Relaxed structures: Ti3C2Ge

Biaxial strain was applied to Ti3C2Ge in the (0001) plane. Positive strain is tensile. Indices refer to the conventional cell of the ordered crystal (P63/mmc). The atoms and the rest of the lattice relaxed, so that the only stress is the imposed one.

Ti3C2Ge (P63/mmc), relaxed in AM05 (VASP):
{"group": "P6_3/mmc", "cell": {"a": 3.062, "c": 17.736}, "sites": [["C", "4f", "1/3", "2/3", 0.5714], ["Ge", "2b", 0, 0, 0.25], ["Ti", "2a", 0, 0, 0], ["Ti", "4f", "1/3", "2/3", 0.1325]]}

Ti3C2Ge (P63/mmc), -1.5% biaxial strain in the (0001) plane, relaxed in PBEsol (our DFT code):
{"group": "P6_3/mmc", "cell": {"a": 3.018, "c": 17.873}, "sites": [["C", "4f", "1/3", "2/3", 0.5714], ["Ge", "2b", 0, 0, 0.25], ["Ti", "2a", 0, 0, 0], ["Ti", "4f", "1/3", "2/3", 0.1327]]}

Ti3C2Ge (P63/mmc), -0.75% biaxial strain in the (0001) plane, relaxed in PBEsol (our DFT code):
{"group": "P6_3/mmc", "cell": {"a": 3.04, "c": 17.796}, "sites": [["C", "4f", "1/3", "2/3", 0.5715], ["Ge", "2b", 0, 0, 0.25], ["Ti", "2a", 0, 0, 0], ["Ti", "4f", "1/3", "2/3", 0.1327]]}

Ti3C2Ge (P63/mmc), +0.75% biaxial strain in the (0001) plane, relaxed in PBEsol (our DFT code):
{"group": "P6_3/mmc", "cell": {"a": 3.086, "c": 17.646}, "sites": [["C", "4f", "1/3", "2/3", 0.5717], ["Ge", "2b", 0, 0, 0.25], ["Ti", "2a", 0, 0, 0], ["Ti", "4f", "1/3", "2/3", 0.1325]]}

Ti3C2Ge (P63/mmc), +1.5% biaxial strain in the (0001) plane, relaxed in PBEsol (our DFT code):
{"group": "P6_3/mmc", "cell": {"a": 3.109, "c": 17.573}, "sites": [["C", "4f", "1/3", "2/3", 0.5718], ["Ge", "2b", 0, 0, 0.25], ["Ti", "2a", 0, 0, 0], ["Ti", "4f", "1/3", "2/3", 0.1325]]}

Ti3C2Ge (P63/mmc), +1.5% biaxial strain in the (0001) plane, relaxed in AM05 (VASP):
{"group": "P6_3/mmc", "cell": {"a": 3.108, "c": 17.587}, "sites": [["C", "4f", "1/3", "2/3", 0.5717], ["Ge", "2b", 0, 0, 0.25], ["Ti", "2a", 0, 0, 0], ["Ti", "4f", "1/3", "2/3", 0.1324]]}

Ti3C2Ge (P63/mmc), +1.5% biaxial strain in the (0001) plane, relaxed in r2SCAN (our DFT code):
{"group": "P6_3/mmc", "cell": {"a": 3.136, "c": 17.677}, "sites": [["C", "4f", "1/3", "2/3", 0.5722], ["Ge", "2b", 0, 0, 0.25], ["Ti", "2a", 0, 0, 0], ["Ti", "4f", "1/3", "2/3", 0.1326]]}

Ti3C2Ge (P63/mmc), +1.5% biaxial strain in the (0001) plane, other dimensions held, relaxed in PBEsol (our DFT code):
{"group": "P6_3/mmc", "cell": {"a": 3.109, "c": 17.72}, "sites": [["C", "4f", "1/3", "2/3", 0.5716], ["Ge", "2b", 0, 0, 0.25], ["Ti", "2a", 0, 0, 0], ["Ti", "4f", "1/3", "2/3", 0.132]]}
